Relaxed structures: RbAgH2Br4

In RbAgH2Br4, one Br atom in 16 was replaced by O, S or Cl. All runs used one cell of 32 atoms, in which the atoms and the lattice relaxed.

RbAgH2Br4 (I222), relaxed in r2SCAN:
{"group": "I222", "cell": {"a": 6.306, "b": 8.098, "c": 8.778}, "sites": [["Ag", "2c", 0, 0, 0.5], ["Br", "8k", 0.203, 0.3604, 0.8132], ["H", "4j", 0, 0.5, 0.1784], ["Rb", "2a", 0, 0, 0]]}

RbAgH2Br4 (I222), relaxed in PBEsol:
{"group": "I222", "cell": {"a": 6.15, "b": 8.075, "c": 8.729}, "sites": [["Ag", "2c", 0, 0, 0.5], ["Br", "8k", 0.2069, 0.3585, 0.8152], ["H", "4j", 0, 0.5, 0.1763], ["Rb", "2a", 0, 0, 0]]}

RbAgH2Br4 (I222), relaxed in r2SCAN+D4:
{"group": "I222", "cell": {"a": 6.297, "b": 8.014, "c": 8.635}, "sites": [["Ag", "2c", 0, 0, 0.5], ["Br", "8k", 0.2022, 0.3583, 0.8117], ["H", "4j", 0, 0.5, 0.1799], ["Rb", "2a", 0, 0, 0]]}

O substituting for Br in RbAgH2Br4 (I222), 1 in 16, spin-polarized, relaxed in r2SCAN:
32
Lattice="6.3184 -8.0936 -0.0822 6.2359 8.0321 0.2619 6.4066 0.1479 8.7715" pbc="T T T"
Rb 6.143 -0.175 0.157
H 6.432 4.316 1.525
H 6.055 -4.17 1.558
Br 7.715 -3.079 1.55
Br 7.614 5.312 1.625
Br 4.995 3.029 1.712
Br 11.042 2.986 1.925
Br 8.123 1.101 2.74
Br 8.202 -6.933 2.789
Br 10.864 -0.983 2.783
H 9.579 -0.026 2.846
Br 4.334 -1.228 2.911
H 3.132 -0.041 2.945
Rb 9.541 -3.944 4.38
Ag 6.264 0.071 4.353
Ag 12.521 0.104 4.762
Rb 8.826 3.895 4.845
Br 10.935 -6.723 5.922
Br 8.076 -1.188 6.056
H 9.307 -0.099 6.082
H 15.782 0.08 6.181
Br 14.587 -0.969 6.305
Br 10.559 1.153 6.272
Br 11.549 -2.752 6.922
Br 11.237 4.96 7.142
Br 13.909 2.848 7.328
H 12.583 3.889 7.285
O 7.967 3.346 7.543
H 13.56 -4.111 7.578
Ag 9.578 -3.679 8.326
Rb 13.044 -7.281 8.51
Ag 9.489 3.787 8.872

O substituting for Br in RbAgH2Br4 (I222), 1 in 16, spin-polarized, relaxed in PBEsol:
32
Lattice="6.1608 -8.0661 -0.1394 6.0894 8.0134 0.285 6.2288 0.1959 8.7115" pbc="T T T"
Rb 5.991 -0.235 0.096
Br 7.488 -3.074 1.535
H 6.225 4.362 1.539
H 5.938 -4.133 1.557
Br 7.443 5.388 1.612
Br 4.867 3.111 1.745
Br 10.743 2.962 1.951
Br 8.036 -6.848 2.657
Br 10.573 -0.972 2.725
Br 7.859 1.116 2.722
H 9.249 0.045 2.808
Br 4.268 -1.236 2.884
H 3.077 0.001 2.891
Rb 9.26 -3.841 4.375
Ag 6.123 -0.043 4.363
Ag 12.241 0.061 4.554
Rb 8.594 3.923 4.816
Br 10.633 -6.677 5.738
H 9.151 -0.01 6.01
H 15.399 0.159 6.023
Br 7.86 -1.133 6.064
Br 14.166 -0.94 6.142
Br 10.379 1.178 6.114
Br 11.229 -2.756 6.911
Br 10.94 4.941 7.113
H 12.312 3.864 7.299
H 13.162 -4.046 7.443
Br 13.631 2.848 7.37
O 7.746 3.379 7.48
Rb 12.659 -7.145 8.382
Ag 9.333 -3.628 8.397
Ag 9.231 3.853 8.824

S substituting for Br in RbAgH2Br4 (I222), 1 in 16, spin-polarized, relaxed in r2SCAN:
32
Lattice="6.4662 -8.1959 0.2591 6.2687 8.0562 -0.3035 6.3293 -0.3746 8.605" pbc="T T T"
Rb 12.703 -0.08 0.007
Rb 6.33 -0.134 0.09
Br 7.946 -3.395 1.245
H 6.452 4.05 1.238
Br 4.993 2.822 1.344
Br 11.344 2.849 1.341
Br 7.64 5.074 1.334
H 6.477 -4.313 1.396
Br 8.18 0.976 2.768
Br 10.912 -1.229 2.864
H 9.704 -0.288 2.917
Br 4.645 -1.112 3.029
H 3.385 -0.207 2.984
Br 8.296 -7.244 3.051
Rb 9.513 3.83 4.088
Rb 9.619 -4.33 4.342
Ag 12.741 0.333 4.608
Ag 6.465 0.83 4.747
Br 8.013 -1.509 5.851
Br 14.53 -1.516 5.943
H 9.202 -0.567 5.929
H 15.682 -0.507 5.892
Br 10.651 0.846 6.161
Br 10.769 -7.131 6.4
S 7.61 2.336 6.51
Br 13.85 2.549 6.692
H 12.535 3.694 6.822
Br 11.359 -3.072 6.944
Br 11.265 4.784 6.86
H 13.105 -4.973 7.1
Ag 9.449 2.81 8.069
Ag 9.662 -4.406 8.402

S substituting for Br in RbAgH2Br4 (I222), 1 in 16, spin-polarized, relaxed in PBEsol:
32
Lattice="6.3085 -8.1638 0.2014 6.0196 7.945 -0.3516 6.0575 -0.4061 8.5764" pbc="T T T"
Rb 6.137 -0.22 0.036
Rb 6.343 -8.138 0.231
Br 7.651 -3.398 1.227
Br 10.867 2.633 1.228
H 6.084 3.917 1.186
H 6.232 -4.356 1.345
Br 4.76 2.762 1.279
Br 7.34 5.024 1.291
Br 10.479 -1.329 2.64
Br 7.906 0.937 2.741
H 9.248 -0.263 2.787
Br 8.083 -7.222 3.046
H 3.209 -0.047 3.043
Br 4.609 -0.969 3.132
Rb 9.217 3.831 3.962
Rb 9.271 -4.254 4.305
Ag 12.251 -0.23 4.374
Ag 6.225 0.615 4.795
Br 7.753 -1.505 5.826
H 15.197 -0.51 5.819
Br 14.028 -1.62 5.852
H 9.049 -0.481 5.861
Br 10.363 0.71 5.974
S 7.337 2.296 6.323
Br 10.389 -7.098 6.382
Br 13.376 2.421 6.648
H 12.604 -5.014 6.825
H 12.131 3.499 6.768
Br 10.781 4.65 6.803
Br 10.975 -3.218 6.953
Ag 9.014 2.914 7.966
Ag 9.239 -4.281 8.519

S substituting for Br in RbAgH2Br4 (I222), 1 in 16, spin-polarized, relaxed in r2SCAN+D4:
32
Lattice="6.4341 -8.0849 0.1953 6.2499 7.9561 -0.2508 6.2964 -0.3086 8.4509" pbc="T T T"
Rb 12.663 -0.083 -0.013
Rb 6.328 -0.13 0.068
Br 7.922 -3.293 1.197
H 6.412 3.993 1.27
H 6.455 -4.238 1.361
Br 4.996 2.778 1.381
Br 11.336 2.805 1.366
Br 7.608 5.039 1.358
Br 8.179 1.007 2.677
Br 10.885 -1.198 2.802
H 9.673 -0.247 2.84
Br 8.297 -7.12 2.9
H 3.391 -0.177 2.909
Br 4.663 -1.089 2.971
Rb 9.488 3.816 4.041
Rb 9.556 -4.226 4.234
Ag 12.689 0.372 4.5
Ag 6.412 0.86 4.623
Br 7.964 -1.459 5.72
Br 14.462 -1.48 5.808
H 9.149 -0.514 5.808
H 15.612 -0.463 5.769
Br 10.585 0.9 6.049
Br 10.693 -6.987 6.234
S 7.545 2.349 6.406
Br 13.776 2.547 6.588
H 12.46 3.709 6.728
Br 11.296 -2.976 6.8
Br 11.211 4.802 6.778
H 13.011 -4.842 6.928
Ag 9.389 2.821 7.963
Ag 9.58 -4.274 8.263

Cl substituting for Br in RbAgH2Br4 (I222), 1 in 16, relaxed in r2SCAN:
32
Lattice="6.3586 -8.0737 0.0188 6.3433 8.0622 0.0062 6.3688 -0.0125 8.7447" pbc="T T T"
Ag 9.62 -3.565 0.136
H 6.208 -4.198 1.567
Br 5.063 2.869 1.64
Br 11.351 2.86 1.644
H 6.278 3.909 1.558
Br 7.642 5.146 1.632
Br 7.628 -2.936 1.672
Br 4.439 -1.15 2.747
Br 10.828 -1.126 2.729
Br 8.219 1.105 2.734
Br 8.237 -6.939 2.761
H 9.452 0.049 2.809
H 3.094 0.053 2.819
Rb 9.55 -3.97 4.393
Ag 6.339 -0.229 4.37
Ag 12.689 -0.194 4.409
Rb 9.444 4.073 4.419
H 9.582 0.058 5.939
Br 10.86 -6.921 6.015
Br 8.239 -1.13 6.016
Br 14.609 -1.097 6.04
H 15.964 0.069 5.956
Br 10.802 1.143 6.014
Br 11.474 -2.957 7.068
Br 14.012 2.851 7.129
Br 11.411 5.139 7.08
H 13.001 -4.296 7.226
Cl 7.694 2.901 7.177
H 12.82 3.878 7.189
Ag 9.559 -3.65 8.691
Rb 12.67 -0.143 8.748
Rb 12.722 7.998 8.731

Cl substituting for Br in RbAgH2Br4 (I222), 1 in 16, relaxed in PBEsol:
32
Lattice="6.1456 -8.0597 0.0197 6.1341 8.0508 -0.0034 6.1512 -0.0169 8.7142" pbc="T T T"
Ag 9.251 -3.882 0.099
H 6.151 3.999 1.514
H 6.083 -4.082 1.564
Br 7.384 -2.901 1.649
Br 4.881 2.864 1.609
Br 10.965 2.869 1.628
Br 7.419 5.157 1.573
Br 10.497 -1.15 2.746
Br 7.929 1.108 2.732
Br 7.94 -6.91 2.765
Br 4.309 -1.171 2.766
H 3.049 -0.008 2.829
H 9.208 -0.021 2.813
Ag 6.132 -0.042 4.347
Rb 9.243 -4.023 4.381
Ag 12.265 0.009 4.383
Rb 9.122 4.004 4.389
H 9.192 -0.019 5.901
H 15.371 0.013 5.912
Br 10.521 -6.896 5.987
Br 7.93 -1.171 5.97
Br 14.094 -1.113 5.985
Br 10.444 1.145 5.983
Br 11.101 -2.951 7.077
Br 13.541 2.854 7.098
Br 10.993 5.142 7.082
H 12.501 -4.182 7.22
Cl 7.455 2.936 7.185
H 12.293 3.969 7.166
Ag 9.253 -3.957 8.644
Rb 12.239 -0.075 8.713
Rb 6.158 0.002 8.696

Cl substituting for Br in RbAgH2Br4 (I222), 1 in 16, relaxed in r2SCAN+D4:
32
Lattice="6.3417 -7.9918 0.0146 6.3239 7.9784 0.0135 6.3531 -0.0073 8.6105" pbc="T T T"
Ag 9.59 -3.526 0.132
H 6.257 3.879 1.538
H 6.185 -4.142 1.552
Br 5.04 2.828 1.611
Br 11.308 2.824 1.629
Br 7.605 5.109 1.622
Br 7.592 -2.885 1.664
Br 8.209 -6.851 2.714
Br 4.409 -1.157 2.692
Br 10.787 -1.13 2.672
Br 8.189 1.108 2.689
H 9.421 0.047 2.758
H 3.08 0.052 2.77
Rb 9.523 -3.947 4.32
Ag 6.325 -0.244 4.302
Ag 12.655 -0.21 4.351
Rb 9.402 4.015 4.36
Br 10.843 -6.826 5.915
Br 8.235 -1.135 5.943
H 9.562 0.057 5.858
H 15.931 0.072 5.878
Br 10.776 1.152 5.926
Br 14.587 -1.097 5.975
Br 11.468 -2.916 6.934
Br 13.979 2.811 7.027
Br 11.396 5.105 6.951
H 12.973 -4.249 7.116
Cl 7.682 2.858 7.088
H 12.788 3.849 7.074
Ag 9.539 -3.613 8.548
Rb 12.628 -0.118 8.615
Rb 6.365 -0.035 8.588
